Monoclinic Pt2P3N from first principles

Pt2P3N was built from PtN2 (Pa-3) by replacing 75% of the N by P in an ordered pattern.

Structure relaxed by HSE06 in our DFT code. Also run on that structure: rSCAN (VASP). Relaxed separately: r2SCAN (our DFT code) and the machine-learned potential MACE-MPA-0.

Computing times, on virtual CPUs of a shared AMD EPYC server
Method | k-points | One run
HSE06 (our DFT code) | 7×7×7 | 1.9 min on 8 CPUs
HSE06 (VASP) | 3×3×3 | not given
r2SCAN (our DFT code) | 7×7×7 | 3.6 min on 1 CPU
rSCAN (VASP) | 7×7×7 | not given
MS-PBEl (VASP) | 7×7×7 | not given
HISS (our DFT code) | 3×3×3 | 1.8 min on 1 CPU
MACE-MPA-0 | n/a | under 1 s on 1 CPU
One run is the wall time to compute the 12-atom cell from scratch, at fixed geometry with those k-points, plus any analysis of its bands, orbitals and charges, which differs between methods. Semilocal runs correct the energies, forces and stresses of HSE06 (VASP) and HISS (our DFT code) for a coarse k-mesh, and a single run's time leaves them out.

Spin-orbit coupling is left out of the properties listed below, though the crystal holds Pt. The formation energy's elemental references include orthorhombic P.

Band gap (eV): HSE06 gives 0.81, r2SCAN gives 0.37, rSCAN gives 0.41
Formation energy (eV/atom): HSE06 gives −0.444, r2SCAN gives −0.444, MACE-MPA-0 gives −0.324
Volume per atom (Å³): HSE06 gives 13.93, r2SCAN gives 14.20, MACE-MPA-0 gives 14.51
Bulk modulus (GPa): MACE-MPA-0 gives 143
Harmonic-mean electron mass (m_e): r2SCAN gives 0.472, rSCAN gives 0.444
Shear modulus (GPa): MACE-MPA-0 gives 62
Debye temperature from elasticity (K): MACE-MPA-0 gives 349

In HSE06 the gap is indirect. PBEsol in our DFT code disagrees on the shear modulus, giving 108 GPa. The hybrid HISS in our DFT code disagrees on the band gap, giving 1.20 eV.

At 0 K, PBEsol in our DFT code finds no imaginary vibration at the zone centre.

The crystal is monoclinic, P21 (No. 4), with a = 5.490 Å, b = 5.505 Å, c = 5.531 Å, β = 90.8°. Its sites are P 2a (0.389, 0.391, 0.137), 2a (0.392, 0.111, 0.637), 2a (0.083, 0.586, 0.667); N 2a (0.096, 0.907, 0.159); Pt 2a (0.000, 0.003, 0.751), 2a (0.499, 0.001, 0.249).